Relaxed structures: Ni2TlS2

Films of Ni2TlS2 with (101) faces were cut to different thicknesses. Each has the bulk's composition, and bare surfaces. The in-plane lattice was held at the bulk's, and all atoms relaxed.

The (101) surface of Ni2TlS2 (I4/mmm), 3.6 Å film, relaxed in r2SCAN (VASP):
5
Lattice="3.7694 0 0 -1.8847 6.6723 0 0 0 15.4688" pbc="T T F"
S 0 5.304 6.513
Ni 1.885 4.565 7.034
Tl 0 1.076 7.734
Ni 0 4.259 8.435
S 1.885 3.52 8.956

The (101) surface of Ni2TlS2 (I4/mmm), 7.1 Å film, relaxed in r2SCAN (VASP):
10
Lattice="3.7694 0 0 -1.8847 6.6723 0 0 0 19.032" pbc="T T F"
S 0 5.05 6.382
Ni 1.885 4.482 7.094
Tl 0 0.777 7.504
Ni 0 4.492 8.644
S 1.885 3.505 9.027
S 0 6.395 10.005
Ni 1.885 5.408 10.388
Tl 0 2.45 11.528
Ni 0 5.418 11.938
S 1.885 4.85 12.65

The (101) surface of Ni2TlS2 (I4/mmm), 10.7 Å film, relaxed in r2SCAN (VASP):
15
Lattice="3.7694 0 0 -1.8847 6.6723 0 0 0 22.5951" pbc="T T F"
S 0 5.081 6.332
Ni 1.885 4.511 7.049
Tl 0 0.752 7.5
Ni 0 4.526 8.597
S 1.885 3.494 8.967
S 0 6.323 10.042
Ni 1.885 5.217 10.388
Tl 0 2.152 11.298
Ni 0 5.759 12.207
S 1.885 4.653 12.553
S 1.885 0.81 13.628
Ni 1.885 6.45 13.999
Tl 0 3.551 15.095
Ni 0 6.465 15.546
S 1.885 5.895 16.263
